Relaxed structures: CsZr2As2

Films of CsZr2As2 with (100) faces were cut to different thicknesses. Each has the bulk's composition, and bare surfaces. Indices refer to the conventional cell of the ordered crystal (I4/mmm). The in-plane lattice was held at the bulk's, and all atoms relaxed.

CsZr2As2 (I4/mmm), relaxed in PBEsol (VASP):
{"group": "I4/mmm", "cell": {"a": 4.545, "c": 15.031}, "sites": [["As", "4e", 0, 0, 0.3439], ["Cs", "2a", 0, 0, 0], ["Zr", "4d", 0, 0.5, 0.25]]}

The (100) surface of CsZr2As2 (I4/mmm), 4.5 Å film, relaxed in PBEsol (VASP):
10
Lattice="15.0121 0 0 0 4.5455 0 0 0 15.2726" pbc="T T F"
Zr 3.487 0 6.631
Zr 11.526 0 6.631
As 2.256 2.273 6.632
As 12.756 2.273 6.632
Cs 7.506 2.273 6.746
Cs 0 0 8.527
As 5.25 0 8.64
As 9.762 0 8.64
Zr 4.019 2.273 8.642
Zr 10.993 2.273 8.642

The (100) surface of CsZr2As2 (I4/mmm), 6.8 Å film, relaxed in PBEsol (VASP):
15
Lattice="15.0121 0 0 0 4.5455 0 0 0 17.5451" pbc="T T F"
As 2.572 2.273 6.42
As 12.44 2.273 6.42
Cs 7.506 2.273 6.602
Zr 3.676 0 6.883
Zr 11.336 0 6.883
Cs 0 0 8.773
As 5.612 0 8.773
As 9.401 0 8.773
Zr 3.914 2.273 8.773
Zr 11.098 2.273 8.773
Zr 3.676 0 10.662
Zr 11.336 0 10.662
Cs 7.506 2.273 10.943
As 2.572 2.273 11.125
As 12.44 2.273 11.125

The (100) surface of CsZr2As2 (I4/mmm), 9.1 Å film, relaxed in PBEsol (VASP):
20
Lattice="15.0121 0 0 0 4.5455 0 0 0 19.8177" pbc="T T F"
As 2.672 2.273 6.443
As 12.34 2.273 6.443
Zr 3.798 0 6.758
Zr 11.214 0 6.758
Cs 7.506 2.273 6.763
Cs 0 0 8.296
As 5.378 0 8.85
As 9.635 0 8.85
Zr 3.853 2.273 8.886
Zr 11.159 2.273 8.886
Zr 3.653 0 10.931
Zr 11.359 0 10.931
As 2.129 2.273 10.967
As 12.884 2.273 10.967
Cs 7.506 2.273 11.521
Cs 0 0 13.054
Zr 3.708 2.273 13.06
Zr 11.304 2.273 13.06
As 4.834 0 13.375
As 10.178 0 13.375
